Crystal record: NbMnRhAl (F-43m)

This crystal was derived from NbMnIrAl (F-43m) by replacing Ir by Rh.

Method
Our DFT code relaxed the cell in r2SCAN, with our DFT code's soft PAW datasets, plane waves to 500 eV, Gaussian smearing of 0.1 eV. A copy was also relaxed with the hybrid HSE06 (our DFT code) and PBEsol (our DFT code).

Computing times, on virtual CPUs of a shared AMD EPYC server
Method | k-points | One run
r2SCAN (our DFT code) | 11×11×11 | 20 s on 1 CPU
PBEsol (our DFT code) | 11×11×11 | 16 s on 1 CPU
r2SCAN+rVV10 (our DFT code) | 11×11×11 | 14 s on 1 CPU
OFR2 (VASP) | 11×11×11 | not given
HSE06 (our DFT code) | 9×9×9 | 23 s on 4 CPUs
RPA@PBEsol (VASP) | n/a | not given
One run is the wall time to compute the 4-atom cell from scratch, at fixed geometry with those k-points, plus any analysis of its bands, orbitals and charges, which differs between methods. The RPA's time for a cell covers about twenty starts of its program, on the primitive cell and several k-meshes, which count as one run.

The properties listed below are for a state with no moment on Mn. The formation energy's elemental references include antiferromagnetic fcc Mn. The density of states is a broadened average over interpolated bands, and can be 20% or more from the value at the Fermi level itself.

Structure
data_NbMnRhAl
_symmetry_space_group_name_H-M 'F-43m'
_symmetry_Int_Tables_number 216
_cell_length_a 6.066
_cell_length_b 6.066
_cell_length_c 6.066
_cell_angle_alpha 90
_cell_angle_beta 90
_cell_angle_gamma 90
loop_
_atom_site_label
_atom_site_fract_x
_atom_site_fract_y
_atom_site_fract_z
Al1 0 0 0.5
Mn1 0.25 0.25 0.25
Nb1 0 0 0
Rh1 0.25 0.25 0.75

Properties
Band gap (eV): r2SCAN gives 0.16, HSE06 gives 0.80, PBEsol gives 0.00
Formation energy (eV/atom): r2SCAN gives −0.490, HSE06 gives −0.354, PBEsol gives −0.504
Volume per atom (Å³): r2SCAN gives 13.95, HSE06 gives 13.83, PBEsol gives 13.72
Bulk modulus (GPa): r2SCAN gives 223, HSE06 gives 227, PBEsol gives 226
Density of states at E_F (states/eV per atom): PBEsol gives 0.09
Shear modulus (GPa): r2SCAN gives 120, HSE06 gives 139, PBEsol gives 107

The machine-learned potential MACE-MPA-0 disagrees on the shear modulus, giving 72 GPa.

Stability
At 0 K, PBEsol finds no imaginary vibration at the zone centre. The RPA's numerical error is about 5 meV per atom in a crystal with a clear gap and 15 in one without (40 in a magnetic metal), or at times three times that, so it doesn't resolve smaller differences. Its formation energies count from magnetic elements whose own energies can be 0.1 to 0.2 eV per atom off. In RPA@PBEsol (VASP), at the r2SCAN geometry and so with some strain energy, this crystal's formation energy from the elements is −0.525 eV/atom.